Relaxed structures: NbP2

Superlattices of NbP2 and NbAs2 were built with (010) interfaces. Each has n planes of P and then n of As, and n was varied. Each stands free: its atoms and lattice relaxed, so the two kinds of layer share one in-plane lattice. The two pure crystals are given unstrained, in the same structure.

NbP2 (C2/m), relaxed in r2SCAN (VASP):
{"group": "C2/m", "cell": {"a": 8.865, "b": 3.292, "c": 7.548, "beta": 119.07}, "sites": [["Nb", "4i", 0.1601, 0, 0.2009], ["P", "4i", 0.0967, 0.5, 0.9012], ["P", "4i", 0.133, 0, 0.5265]]}

NbP2 (C2/m), relaxed in TM (VASP):
{"group": "C2/m", "cell": {"a": 8.846, "b": 3.242, "c": 7.509, "beta": 119.02}, "sites": [["Nb", "4i", 0.1596, 0, 0.2], ["P", "4i", 0.0969, 0.5, 0.8985], ["P", "4i", 0.1332, 0, 0.5252]]}

NbAsP (P2/m), 1 + 1 superlattice, relaxed in PBEsol (GPAW):
{"group": "P2/m", "cell": {"a": 7.636, "b": 3.3, "c": 8.553, "beta": 111.98}, "sites": [["As", "2m", 0.2947, 0, 0.4034], ["As", "2m", 0.385, 0, 0.859], ["Nb", "2m", 0.0388, 0, 0.8424], ["Nb", "2n", 0.4601, 0.5, 0.6589], ["P", "2n", 0.1072, 0.5, 0.635], ["P", "2n", 0.1961, 0.5, 0.0944]]}

NbAsP (P2/m), 1 + 1 superlattice, relaxed in TM (VASP):
{"group": "P2/m", "cell": {"a": 7.658, "b": 3.301, "c": 8.566, "beta": 112.04}, "sites": [["As", "2m", 0.2948, 0, 0.4034], ["As", "2m", 0.3846, 0, 0.8599], ["Nb", "2m", 0.0385, 0, 0.8427], ["Nb", "2n", 0.46, 0.5, 0.6587], ["P", "2n", 0.1069, 0.5, 0.6336], ["P", "2n", 0.196, 0.5, 0.0944]]}

NbAsP (P2/c), 2 + 2 superlattice, relaxed in PBEsol (GPAW):
{"group": "P2/c", "cell": {"a": 7.626, "b": 6.618, "c": 9.078, "beta": 119.26}, "sites": [["As", "4g", 0.1088, 0.3732, 0.6554], ["As", "4g", 0.4714, 0.3724, 0.1081], ["Nb", "4g", 0.1964, 0.3671, 0.4074], ["Nb", "4g", 0.1989, 0.1167, 0.9092], ["P", "4g", 0.1025, 0.1238, 0.1544], ["P", "4g", 0.4738, 0.1232, 0.6157]]}

NbAsP (P2/c), 2 + 2 superlattice, relaxed in TM (VASP):
{"group": "P2/c", "cell": {"a": 7.645, "b": 6.616, "c": 9.098, "beta": 119.29}, "sites": [["As", "4g", 0.1087, 0.3734, 0.6554], ["As", "4g", 0.4724, 0.3727, 0.1089], ["Nb", "4g", 0.1963, 0.3674, 0.4075], ["Nb", "4g", 0.199, 0.1169, 0.9093], ["P", "4g", 0.1027, 0.1241, 0.1546], ["P", "4g", 0.4745, 0.1237, 0.6169]]}

NbAs2 (C2/m), relaxed in TM (VASP):
{"group": "C2/m", "cell": {"a": 9.351, "b": 3.355, "c": 7.787, "beta": 119.4}, "sites": [["As", "4i", 0.095, 0.5, 0.8915], ["As", "4i", 0.1406, 0, 0.5273], ["Nb", "4i", 0.1567, 0, 0.1954]]}
